Relaxed structures: YZnPS

In a sheet of YZnPS, one S atom in 8 was replaced by As, Se or Br. All runs used one cell of 32 atoms, in which the atoms and the in-plane lattice relaxed.

A sheet of YZnPS, relaxed in r2SCAN:
32
Lattice="8.0463 0 0 -4.0231 6.9683 0 0 0 22.5524" pbc="T T F"
S 2.012 1.161 6.526
S 6.035 1.161 6.526
S 0 4.646 6.526
S 4.023 4.646 6.526
Y 0 0 7.74
Y 4.023 0 7.74
Y -2.012 3.484 7.74
Y 2.012 3.484 7.74
P 0 2.323 9.671
P 4.023 2.323 9.671
P -2.012 5.807 9.671
P 2.012 5.807 9.671
Zn 2.012 1.161 10.371
Zn 6.035 1.161 10.371
Zn 0 4.646 10.371
Zn 4.023 4.646 10.371
Zn 0 2.323 12.181
Zn 4.023 2.323 12.181
Zn -2.012 5.807 12.181
Zn 2.012 5.807 12.181
P 2.012 1.161 12.881
P 6.035 1.161 12.881
P 0 4.646 12.881
P 4.023 4.646 12.881
Y 0 0 14.813
Y 4.023 0 14.813
Y -2.012 3.484 14.813
Y 2.012 3.484 14.813
S 0 2.323 16.026
S 4.023 2.323 16.026
S -2.012 5.807 16.026
S 2.012 5.807 16.026

A sheet of YZnPS, relaxed in PBEsol:
32
Lattice="7.9679 0 0 -3.9839 6.9004 0 0 0 22.5524" pbc="T T F"
S 1.992 1.15 6.578
S 5.976 1.15 6.578
S 0 4.6 6.578
S 3.984 4.6 6.578
Y 0 0 7.796
Y 3.984 0 7.796
Y -1.992 3.45 7.796
Y 1.992 3.45 7.796
P 0 2.3 9.676
P 3.984 2.3 9.676
P -1.992 5.75 9.676
P 1.992 5.75 9.676
Zn 1.992 1.15 10.382
Zn 5.976 1.15 10.382
Zn 0 4.6 10.382
Zn 3.984 4.6 10.382
Zn 0 2.3 12.171
Zn 3.984 2.3 12.171
Zn -1.992 5.75 12.171
Zn 1.992 5.75 12.171
P 1.992 1.15 12.877
P 5.976 1.15 12.877
P 0 4.6 12.877
P 3.984 4.6 12.877
Y 0 0 14.757
Y 3.984 0 14.757
Y -1.992 3.45 14.757
Y 1.992 3.45 14.757
S 0 2.3 15.974
S 3.984 2.3 15.974
S -1.992 5.75 15.974
S 1.992 5.75 15.974

A sheet of YZnPS, relaxed in r2SCAN+D3(BJ)-ATM:
32
Lattice="8.0128 0 0 -4.0064 6.9392 0 0 0 22.5524" pbc="T T F"
S 2.003 1.157 6.534
S 6.01 1.157 6.534
S 0 4.626 6.534
S 4.006 4.626 6.534
Y 0 0 7.754
Y 4.006 0 7.754
Y -2.003 3.47 7.754
Y 2.003 3.47 7.754
P 0 2.313 9.676
P 4.006 2.313 9.676
P -2.003 5.783 9.676
P 2.003 5.783 9.676
Zn 2.003 1.157 10.375
Zn 6.01 1.157 10.375
Zn 0 4.626 10.375
Zn 4.006 4.626 10.375
Zn 0 2.313 12.177
Zn 4.006 2.313 12.177
Zn -2.003 5.783 12.177
Zn 2.003 5.783 12.177
P 2.003 1.157 12.877
P 6.01 1.157 12.877
P 0 4.626 12.877
P 4.006 4.626 12.877
Y 0 0 14.798
Y 4.006 0 14.798
Y -2.003 3.47 14.798
Y 2.003 3.47 14.798
S 0 2.313 16.018
S 4.006 2.313 16.018
S -2.003 5.783 16.018
S 2.003 5.783 16.018

A sheet of YZnPS, relaxed in HISS:
32
Lattice="8.0516 0 0 -4.0258 6.9729 0 0 0 22.5524" pbc="T T F"
S 2.013 1.162 6.549
S 6.039 1.162 6.549
S 0 4.649 6.549
S 4.026 4.649 6.549
Y 0 0 7.735
Y 4.026 0 7.735
Y -2.013 3.486 7.735
Y 2.013 3.486 7.735
P 0 2.324 9.669
P 4.026 2.324 9.669
P -2.013 5.811 9.669
P 2.013 5.811 9.669
Zn 2.013 1.162 10.368
Zn 6.039 1.162 10.368
Zn 0 4.649 10.368
Zn 4.026 4.649 10.368
Zn 0 2.324 12.184
Zn 4.026 2.324 12.184
Zn -2.013 5.811 12.184
Zn 2.013 5.811 12.184
P 2.013 1.162 12.883
P 6.039 1.162 12.883
P 0 4.649 12.883
P 4.026 4.649 12.883
Y 0 0 14.818
Y 4.026 0 14.818
Y -2.013 3.486 14.818
Y 2.013 3.486 14.818
S 0 2.324 16.004
S 4.026 2.324 16.004
S -2.013 5.811 16.004
S 2.013 5.811 16.004

A sheet of YZnPS, relaxed in HSE06:
32
Lattice="8.0699 0 0 -4.035 6.9888 0 0 0 22.5524" pbc="T T F"
S 2.017 1.165 6.54
S 6.052 1.165 6.54
S 0 4.659 6.54
S 4.035 4.659 6.54
Y 0 0 7.732
Y 4.035 0 7.732
Y -2.017 3.494 7.732
Y 2.017 3.494 7.732
P 0 2.33 9.657
P 4.035 2.33 9.657
P -2.017 5.824 9.657
P 2.017 5.824 9.657
Zn 2.017 1.165 10.366
Zn 6.052 1.165 10.366
Zn 0 4.659 10.366
Zn 4.035 4.659 10.366
Zn 0 2.33 12.186
Zn 4.035 2.33 12.186
Zn -2.017 5.824 12.186
Zn 2.017 5.824 12.186
P 2.017 1.165 12.896
P 6.052 1.165 12.896
P 0 4.659 12.896
P 4.035 4.659 12.896
Y 0 0 14.82
Y 4.035 0 14.82
Y -2.017 3.494 14.82
Y 2.017 3.494 14.82
S 0 2.33 16.012
S 4.035 2.33 16.012
S -2.017 5.824 16.012
S 2.017 5.824 16.012

As substituting for S in a sheet of YZnPS, 1 in 8, spin-polarized, relaxed in r2SCAN:
32
Lattice="8.0793 0 0 -4.0396 6.9969 0 0 0 22.5524" pbc="T T F"
S 2.02 1.166 6.537
S 6.059 1.166 6.537
S 0 4.665 6.537
S 4.04 4.665 6.546
Y 0 0.004 7.742
Y 4.04 0 7.74
Y -2.016 3.496 7.742
Y 2.016 3.496 7.742
P 0 2.332 9.67
P 4.04 2.328 9.67
P -2.016 5.833 9.67
P 2.016 5.833 9.67
Zn 4.04 4.665 10.334
Zn 2.015 1.169 10.373
Zn 6.064 1.169 10.373
Zn 0 4.659 10.373
Zn 0 2.332 12.198
Zn 4.04 2.322 12.176
Zn -2.011 5.836 12.176
Zn 2.011 5.836 12.176
P 4.04 4.665 12.841
P 2.018 1.167 12.878
P 6.061 1.167 12.878
P 0 4.663 12.878
Y 4.04 0 14.848
Y 2.079 3.533 14.778
Y 6 3.533 14.778
Y 4.04 6.929 14.778
S 4.04 2.338 16.025
S -2.025 5.828 16.025
S 2.025 5.828 16.025
As 0 2.332 16.123

As substituting for S in a sheet of YZnPS, 1 in 8, spin-polarized, relaxed in PBEsol:
32
Lattice="7.9766 0 0 -3.9883 6.908 0 0 0 22.5524" pbc="T T F"
S 1.995 1.151 6.573
S 5.981 1.151 6.573
S 0 4.607 6.573
S 3.988 4.605 6.579
Y 0 0.004 7.791
Y 3.988 0 7.789
Y -1.991 3.452 7.791
Y 1.991 3.452 7.791
P 0 2.303 9.672
P 3.988 2.301 9.668
P -1.993 5.757 9.668
P 1.993 5.757 9.668
Zn 1.991 1.153 10.382
Zn 5.986 1.153 10.382
Zn 0 4.601 10.382
Zn 3.988 4.605 10.361
Zn 0 2.303 12.207
Zn 3.988 2.292 12.166
Zn -1.985 5.762 12.166
Zn 1.985 5.762 12.166
P 1.996 1.15 12.863
P 5.98 1.15 12.863
P 0 4.608 12.863
P 3.988 4.605 12.851
Y 2.021 3.469 14.73
Y 5.956 3.469 14.73
Y 3.988 6.877 14.73
Y 3.988 0 14.793
S 3.988 2.304 15.973
S -1.995 5.756 15.973
S 1.995 5.756 15.973
As 0 2.303 16.149

As substituting for S in a sheet of YZnPS, 1 in 8, spin-polarized, relaxed in r2SCAN+D3(BJ)-ATM:
32
Lattice="8.0457 0 0 -4.0229 6.9678 0 0 0 22.5524" pbc="T T F"
S 2.012 1.161 6.544
S 6.034 1.161 6.544
S 0 4.645 6.544
S 4.023 4.645 6.554
Y 0 0.004 7.757
Y 4.023 0 7.754
Y -2.008 3.482 7.757
Y 2.008 3.482 7.757
P 0 2.323 9.675
P 4.023 2.318 9.674
P -2.008 5.809 9.674
P 2.008 5.809 9.674
Zn 4.023 4.645 10.338
Zn 2.007 1.164 10.378
Zn 6.039 1.164 10.378
Zn 0 4.64 10.378
Zn 0 2.323 12.196
Zn 4.023 2.313 12.172
Zn -2.003 5.812 12.172
Zn 2.003 5.812 12.172
P 4.023 4.645 12.837
P 2.01 1.162 12.874
P 6.036 1.162 12.874
P 0 4.644 12.874
Y 4.023 0 14.834
Y 2.069 3.517 14.762
Y 5.976 3.517 14.762
Y 4.023 6.901 14.762
S 4.023 2.329 16.017
S -2.017 5.803 16.017
S 2.017 5.803 16.017
As 0 2.323 16.116

As substituting for S in a sheet of YZnPS, 1 in 8, spin-polarized, relaxed in HISS:
32
Lattice="8.0858 0 0 -4.0429 7.0025 0 0 0 22.5524" pbc="T T F"
S 2.022 1.167 6.558
S 6.064 1.167 6.558
S 0 4.669 6.558
S 4.043 4.668 6.567
Y 0 0.004 7.736
Y 4.043 0 7.734
Y -2.018 3.499 7.736
Y 2.018 3.499 7.736
P 0 2.334 9.668
P 4.043 2.331 9.666
P -2.018 5.837 9.666
P 2.018 5.837 9.666
Zn 4.043 4.668 10.333
Zn 2.017 1.17 10.371
Zn 6.069 1.17 10.371
Zn 0 4.663 10.371
Zn 0 2.334 12.2
Zn 4.043 2.323 12.174
Zn -2.012 5.841 12.174
Zn 2.012 5.841 12.174
P 2.02 1.168 12.881
P 6.065 1.168 12.881
P 0 4.667 12.881
P 4.043 4.668 12.851
Y 2.084 3.537 14.782
Y 6.002 3.537 14.782
Y 4.043 6.931 14.782
Y 4.043 0 14.851
S 4.043 2.34 16.004
S -2.027 5.832 16.004
S 2.027 5.832 16.004
As 0 2.334 16.117

As substituting for S in a sheet of YZnPS, 1 in 8, spin-polarized, relaxed in HSE06:
32
Lattice="8.1046 0 0 -4.0523 7.0188 0 0 0 22.5524" pbc="T T F"
S 2.026 1.17 6.55
S 6.078 1.17 6.55
S 0 4.679 6.55
S 4.052 4.679 6.56
Y 0 0.004 7.734
Y 4.052 0 7.732
Y -2.022 3.507 7.734
Y 2.022 3.507 7.734
P 0 2.34 9.656
P 4.052 2.335 9.655
P -2.023 5.851 9.655
P 2.023 5.851 9.655
Zn 4.052 4.679 10.329
Zn 2.022 1.172 10.369
Zn 6.083 1.172 10.369
Zn 0 4.674 10.369
Zn 0 2.34 12.201
Zn 4.052 2.328 12.178
Zn -2.016 5.855 12.178
Zn 2.016 5.855 12.178
P 2.024 1.171 12.894
P 6.08 1.171 12.894
P 0 4.677 12.894
P 4.052 4.679 12.858
Y 2.09 3.546 14.785
Y 6.015 3.546 14.785
Y 4.052 6.945 14.785
Y 4.052 0 14.854
S 4.052 2.345 16.013
S -2.031 5.846 16.013
S 2.031 5.846 16.013
As 0 2.34 16.117

Se substituting for S in a sheet of YZnPS, 1 in 8, relaxed in r2SCAN:
32
Lattice="8.0561 0 0 -4.028 6.9768 0 0 0 22.5524" pbc="T T F"
S 2.014 1.163 6.526
S 6.042 1.163 6.526
S 0 4.651 6.526
S 4.028 4.651 6.527
Y 0 0.001 7.736
Y 4.028 0 7.736
Y -2.013 3.488 7.736
Y 2.013 3.488 7.736
P 0 2.326 9.667
P 4.028 2.324 9.667
P -2.013 5.815 9.667
P 2.013 5.815 9.667
Zn 2.013 1.163 10.367
Zn 6.043 1.163 10.367
Zn 0 4.65 10.367
Zn 4.028 4.651 10.358
Zn 0 2.326 12.179
Zn 4.028 2.323 12.175
Zn -2.012 5.815 12.175
Zn 2.012 5.815 12.175
P 2.013 1.163 12.876
P 6.043 1.163 12.876
P 0 4.65 12.876
P 4.028 4.651 12.867
Y 4.028 0 14.812
Y 2.029 3.497 14.798
Y 6.027 3.497 14.798
Y 4.028 6.96 14.798
S 4.028 2.327 16.014
S -2.015 5.813 16.014
S 2.015 5.813 16.014
Se 0 2.326 16.217

Se substituting for S in a sheet of YZnPS, 1 in 8, relaxed in PBEsol:
32
Lattice="7.9762 0 0 -3.9881 6.9076 0 0 0 22.5524" pbc="T T F"
S 1.994 1.151 6.577
S 5.982 1.151 6.577
S 0 4.605 6.577
S 3.988 4.605 6.579
Y 0 0.001 7.793
Y 3.988 0 7.791
Y -1.993 3.453 7.793
Y 1.993 3.453 7.793
P 0 2.303 9.672
P 3.988 2.301 9.671
P -1.993 5.757 9.671
P 1.993 5.757 9.671
Zn 1.993 1.152 10.378
Zn 5.983 1.152 10.378
Zn 0 4.604 10.378
Zn 3.988 4.605 10.368
Zn 0 2.303 12.169
Zn 3.988 2.3 12.164
Zn -1.992 5.758 12.164
Zn 1.992 5.758 12.164
P 1.993 1.152 12.872
P 5.983 1.152 12.872
P 0 4.604 12.872
P 3.988 4.605 12.862
Y 2.009 3.462 14.741
Y 5.967 3.462 14.741
Y 3.988 6.89 14.741
Y 3.988 0 14.756
S 3.988 2.304 15.963
S -1.995 5.756 15.963
S 1.995 5.756 15.963
Se 0 2.303 16.165

Se substituting for S in a sheet of YZnPS, 1 in 8, relaxed in r2SCAN+D3(BJ)-ATM:
32
Lattice="8.0222 0 0 -4.0111 6.9474 0 0 0 22.5524" pbc="T T F"
S 2.005 1.158 6.533
S 6.017 1.158 6.533
S 0 4.631 6.533
S 4.011 4.632 6.535
Y 0 0.001 7.751
Y 4.011 0 7.75
Y -2.005 3.473 7.751
Y 2.005 3.473 7.751
P 0 2.316 9.671
P 4.011 2.315 9.671
P -2.005 5.79 9.671
P 2.005 5.79 9.671
Zn 2.005 1.158 10.372
Zn 6.018 1.158 10.372
Zn 0 4.63 10.372
Zn 4.011 4.632 10.363
Zn 0 2.316 12.175
Zn 4.011 2.313 12.171
Zn -2.004 5.791 12.171
Zn 2.004 5.791 12.171
P 2.005 1.158 12.872
P 6.018 1.158 12.872
P 0 4.63 12.872
P 4.011 4.632 12.863
Y 4.011 0 14.797
Y 2.02 3.482 14.783
Y 6.002 3.482 14.783
Y 4.011 6.931 14.783
S 4.011 2.317 16.006
S -2.007 5.789 16.006
S 2.007 5.789 16.006
Se 0 2.316 16.208

Se substituting for S in a sheet of YZnPS, 1 in 8, relaxed in HISS:
32
Lattice="8.0612 0 0 -4.0306 6.9812 0 0 0 22.5524" pbc="T T F"
S 2.015 1.164 6.547
S 6.046 1.164 6.547
S 0 4.654 6.547
S 4.031 4.654 6.549
Y 0 0.001 7.731
Y 4.031 0 7.731
Y -2.015 3.49 7.731
Y 2.015 3.49 7.731
P 0 2.327 9.664
P 4.031 2.326 9.664
P -2.014 5.818 9.664
P 2.014 5.818 9.664
Zn 2.014 1.164 10.364
Zn 6.047 1.164 10.364
Zn 0 4.653 10.364
Zn 4.031 4.654 10.356
Zn 0 2.327 12.181
Zn 4.031 2.324 12.177
Zn -2.013 5.819 12.177
Zn 2.013 5.819 12.177
P 2.014 1.164 12.879
P 6.047 1.164 12.879
P 0 4.653 12.879
P 4.031 4.654 12.87
Y 4.031 0 14.819
Y 2.031 3.499 14.802
Y 6.031 3.499 14.802
Y 4.031 6.964 14.802
S 4.031 2.329 15.992
S -2.017 5.817 15.992
S 2.017 5.817 15.992
Se 0 2.327 16.199

Se substituting for S in a sheet of YZnPS, 1 in 8, relaxed in HSE06:
32
Lattice="8.0796 0 0 -4.0398 6.9972 0 0 0 22.5524" pbc="T T F"
S 2.02 1.166 6.539
S 6.06 1.166 6.539
S 0 4.665 6.539
S 4.04 4.665 6.541
Y 0 0.001 7.728
Y 4.04 0 7.728
Y -2.019 3.498 7.728
Y 2.019 3.498 7.728
P 0 2.332 9.652
P 4.04 2.331 9.652
P -2.019 5.832 9.652
P 2.019 5.832 9.652
Zn 2.019 1.167 10.362
Zn 6.061 1.167 10.362
Zn 0 4.663 10.362
Zn 4.04 4.665 10.353
Zn 0 2.332 12.184
Zn 4.04 2.33 12.18
Zn -2.018 5.832 12.18
Zn 2.018 5.832 12.18
P 2.019 1.167 12.891
P 6.061 1.167 12.891
P 0 4.663 12.891
P 4.04 4.665 12.881
Y 4.04 0 14.82
Y 2.036 3.508 14.805
Y 6.044 3.508 14.805
Y 4.04 6.979 14.805
S 4.04 2.334 16
S -2.021 5.83 16
S 2.021 5.83 16
Se 0 2.332 16.209

Br substituting for S in a sheet of YZnPS, 1 in 8, relaxed in r2SCAN:
32
Lattice="8.0819 0 0 -4.041 6.9992 0 0 0 22.5524" pbc="T T F"
S 2.022 1.165 6.58
S 6.06 1.165 6.58
S 0 4.668 6.58
S 4.041 4.666 6.589
Y 0 0.005 7.784
Y 4.041 0 7.784
Y -2.016 3.497 7.784
Y 2.016 3.497 7.784
P 0 2.333 9.699
P 4.041 2.329 9.719
P -2.017 5.834 9.719
P 2.017 5.834 9.719
Zn 4.041 4.666 10.325
Zn 2.011 1.172 10.364
Zn 6.07 1.172 10.364
Zn 0 4.656 10.364
Zn 0 2.333 12.173
Zn 4.041 2.307 12.176
Zn -1.998 5.846 12.176
Zn 1.998 5.846 12.176
P 4.041 4.666 12.837
P 2.011 1.172 12.888
P 6.071 1.172 12.888
P 0 4.655 12.888
Y 4.041 0 14.749
Y 2.104 3.548 14.658
Y 5.978 3.548 14.658
Y 4.041 6.902 14.658
S 4.041 2.353 15.975
S -2.038 5.823 15.975
S 2.038 5.823 15.975
Br 0 2.333 16.252

Br substituting for S in a sheet of YZnPS, 1 in 8, relaxed in PBEsol:
32
Lattice="8.0052 0 0 -4.0026 6.9327 0 0 0 22.5524" pbc="T T F"
S 2.003 1.154 6.63
S 6.002 1.154 6.63
S 0 4.624 6.63
S 4.003 4.622 6.64
Y 0 0.005 7.839
Y 4.003 0 7.838
Y -1.997 3.464 7.839
Y 1.997 3.464 7.839
P 0 2.311 9.702
P 4.003 2.306 9.723
P -1.997 5.78 9.723
P 1.997 5.78 9.723
Zn 4.003 4.622 10.328
Zn 1.992 1.161 10.373
Zn 6.013 1.161 10.373
Zn 0 4.611 10.373
Zn 0 2.311 12.163
Zn 4.003 2.287 12.169
Zn -1.981 5.789 12.169
Zn 1.981 5.789 12.169
P 4.003 4.622 12.822
P 1.992 1.161 12.88
P 6.013 1.161 12.88
P 0 4.611 12.88
Y 2.081 3.512 14.612
Y 5.924 3.512 14.612
Y 4.003 6.84 14.612
Y 4.003 0 14.694
S 4.003 2.33 15.925
S -2.018 5.768 15.925
S 2.018 5.768 15.925
Br 0 2.311 16.199

Br substituting for S in a sheet of YZnPS, 1 in 8, relaxed in r2SCAN+D3(BJ)-ATM:
32
Lattice="8.0485 0 0 -4.0242 6.9702 0 0 0 22.5524" pbc="T T F"
S 2.014 1.161 6.586
S 6.035 1.161 6.586
S 0 4.649 6.586
S 4.024 4.647 6.596
Y 0 0.005 7.798
Y 4.024 0 7.798
Y -2.008 3.483 7.798
Y 2.008 3.483 7.798
P 0 2.323 9.704
P 4.024 2.319 9.722
P -2.009 5.811 9.722
P 2.009 5.811 9.722
Zn 4.024 4.647 10.326
Zn 2.003 1.167 10.369
Zn 6.045 1.167 10.369
Zn 0 4.636 10.369
Zn 0 2.323 12.169
Zn 4.024 2.299 12.172
Zn -1.991 5.821 12.172
Zn 1.991 5.821 12.172
P 4.024 4.647 12.832
P 2.002 1.167 12.882
P 6.046 1.167 12.882
P 0 4.636 12.882
Y 2.093 3.532 14.647
Y 5.955 3.532 14.647
Y 4.024 6.876 14.647
Y 4.024 0 14.734
S 4.024 2.343 15.968
S -2.029 5.799 15.968
S 2.029 5.799 15.968
Br 0 2.323 16.245
